Relaxed structures: RbScIn2Cl6

In RbScIn2Cl6, every Sc atom was replaced by Al, Ga, La or Bi. Each began in the structure of RbScIn2Cl6, and the atoms and the lattice relaxed within its symmetry.

RbAlIn2Cl6 (R3), relaxed in HSE06 (our DFT code):
{"group": "R3", "cell": {"a": 7.675, "c": 18.404}, "sites": [["Al", "3a", 0, 0, 0.5073], ["Cl", "9b", 0.0392, 0.7767, 0.5857], ["Cl", "9b", 0.1133, 0.3914, 0.1053], ["In", "3a", 0, 0, 0.2228], ["In", "3a", 0, 0, 0.7196], ["Rb", "3a", 0, 0, 0.0017]]}

RbGaIn2Cl6 (R3), relaxed in HSE06 (our DFT code):
{"group": "R3", "cell": {"a": 7.753, "c": 18.36}, "sites": [["Cl", "9b", 0.0324, 0.7709, 0.5875], ["Cl", "9b", 0.1082, 0.3896, 0.1039], ["Ga", "3a", 0, 0, 0.5058], ["In", "3a", 0, 0, 0.2251], ["In", "3a", 0, 0, 0.7191], ["Rb", "3a", 0, 0, 0]]}

RbLaIn2Cl6 (R3), relaxed in HSE06 (our DFT code):
{"group": "R3", "cell": {"a": 8.013, "c": 20.444}, "sites": [["Cl", "9b", 0.0053, 0.3982, 0.2274], ["Cl", "9b", 0.0721, 0.6709, 0.0694], ["In", "3a", 0, 0, 0.2923], ["In", "3a", 0, 0, 0.794], ["La", "3a", 0, 0, 0.4947], ["Rb", "3a", 0, 0, 0.0042]]}

RbBiIn2Cl6 (R3), relaxed in r2SCAN (GPAW) (doubtful: it relaxed to a cell whose proportions differ from the given one's by over 8%):
{"group": "R3", "cell": {"a": 8.054, "c": 18.169}, "sites": [["Bi", "3a", 0, 0, 0.504], ["Cl", "9b", 0.0714, 0.343, 0.098], ["Cl", "9b", 0.0791, 0.6685, 0.2692], ["In", "3a", 0, 0, 0.2111], ["In", "3a", 0, 0, 0.7264], ["Rb", "3a", 0, 0, 0.9814]]}

RbBiIn2Cl6 (R3), relaxed in HSE06 (our DFT code):
{"group": "R3", "cell": {"a": 7.956, "c": 20.19}, "sites": [["Bi", "3a", 0, 0, 0.4922], ["Cl", "9b", 0.0158, 0.401, 0.2278], ["Cl", "9b", 0.0778, 0.6798, 0.0719], ["In", "3a", 0, 0, 0.2885], ["In", "3a", 0, 0, 0.7935], ["Rb", "3a", 0, 0, 0.0025]]}

RbGaIn2Cl6 (R3), held on the lattice of RbScIn2Cl6, relaxed in PBEsol (our DFT code):
{"group": "R3", "cell": {"a": 7.598, "c": 18.94}, "sites": [["Cl", "9b", 0.0248, 0.7623, 0.5882], ["Cl", "9b", 0.0985, 0.3856, 0.109], ["Ga", "3a", 0, 0, 0.5091], ["In", "3a", 0, 0, 0.2103], ["In", "3a", 0, 0, 0.7122], ["Rb", "3a", 0, 0, 0.0015]]}

RbGaIn2Cl6 (R3), held on the lattice of RbScIn2Cl6, relaxed in HSE06 (our DFT code):
{"group": "R3", "cell": {"a": 7.76, "c": 19.442}, "sites": [["Cl", "9b", 0.0379, 0.774, 0.5867], ["Cl", "9b", 0.1112, 0.3864, 0.1108], ["Ga", "3a", 0, 0, 0.5082], ["In", "3a", 0, 0, 0.2145], ["In", "3a", 0, 0, 0.7075], ["Rb", "3a", 0, 0, 0.0016]]}
